Pb2Sn4S3Se3 (P-3m1)

The starting structure is that of PbSn2Se3 (P-3m1), with 1/2 of the Se replaced by S in one ordered arrangement.

Method
r2SCAN: meta-GGA DFT (our DFT code), gave the structure
HSE12: hybrid DFT (VASP), at the r2SCAN geometry
PBEsol: plane-wave DFT (our DFT code), relaxed for itself
MACE-MPA-0: machine-learned potential, relaxed for itself

Computing times, on virtual CPUs of a shared AMD EPYC server
Method | k-points | One run
r2SCAN (our DFT code) | 7×7×1 | 42 s on 1 CPU
r2SCAN (VASP) | 7×7×1 | not given
PBEsol (our DFT code) | 7×7×1 | 19 s on 1 CPU
r2SCAN+rVV10 (our DFT code) | 7×7×1 | 20 s on 1 CPU
HSE12 (VASP) | 4×4×1 | not given
HSE06 (VASP) | 4×4×1 | not given
MACE-MPA-0 | n/a | under 1 s on 1 CPU
One run is the wall time to compute the 12-atom cell from scratch, at fixed geometry with those k-points, plus any analysis of its bands, orbitals and charges, which differs between methods. Semilocal runs correct the energies, forces and stresses of HSE06 (VASP) for a coarse k-mesh, and a single run's time leaves them out.

Spin-orbit coupling is left out of the properties listed below, though the crystal holds Pb. The formation energy's elemental references include the S8 molecule. HSE12 is a refit of the screened hybrid HSE06, with more exact exchange.

Structure
data_Pb2Sn4S3Se3
_symmetry_space_group_name_H-M 'P-3m1'
_symmetry_Int_Tables_number 164
_cell_length_a 4.217
_cell_length_b 4.217
_cell_length_c 20.675
_cell_angle_alpha 90
_cell_angle_beta 90
_cell_angle_gamma 120
loop_
_atom_site_label
_atom_site_fract_x
_atom_site_fract_y
_atom_site_fract_z
S1 0.3333 0.6667 0.1632
S2 0 0 0.5
Se1 0 0 0
Se2 0.6667 0.3333 0.3372
Sn1 0.6667 0.3333 0.085
Sn2 0.3333 0.6667 0.4216
Pb1 0 0 0.2469

Sn has 3 S at 2.92 and 3 Se at 3.00 Å; Pb has 3 S at 2.99 and 3 Se at 3.07 Å.

Stability
The polar vibrations of monochalcogenides of Ge, Sn or Pb are sensitive to the pseudopotential, the basis and, with a narrow gap or none, the k-mesh. Under one functional, two programs can differ on them by tens of cm⁻¹, and even on whether the cell is stable, so a difference between methods needn't come from the functional. At 0 K, PBEsol finds no imaginary vibration at the zone centre.

Properties
Property | r2SCAN | HSE12 | PBEsol | MACE-MPA-0
Band gap (eV) | 0.00 | 0.16 | 0.00 | n/a
Formation energy (eV/atom) | −0.496 | n/a | −0.487 | −0.461
Volume per atom (Å³) | 26.54 | n/a | 25.58 | 27.20
Bulk modulus (GPa) | n/a | n/a | 58 | 49
Shear modulus (GPa) | n/a | n/a | 32 | 21
Debye temperature from elasticity (K) | n/a | n/a | 247 | 201
Highest TO phonon at Γ (cm⁻¹) | n/a | n/a | 219 | 212

It has no band gap in r2SCAN.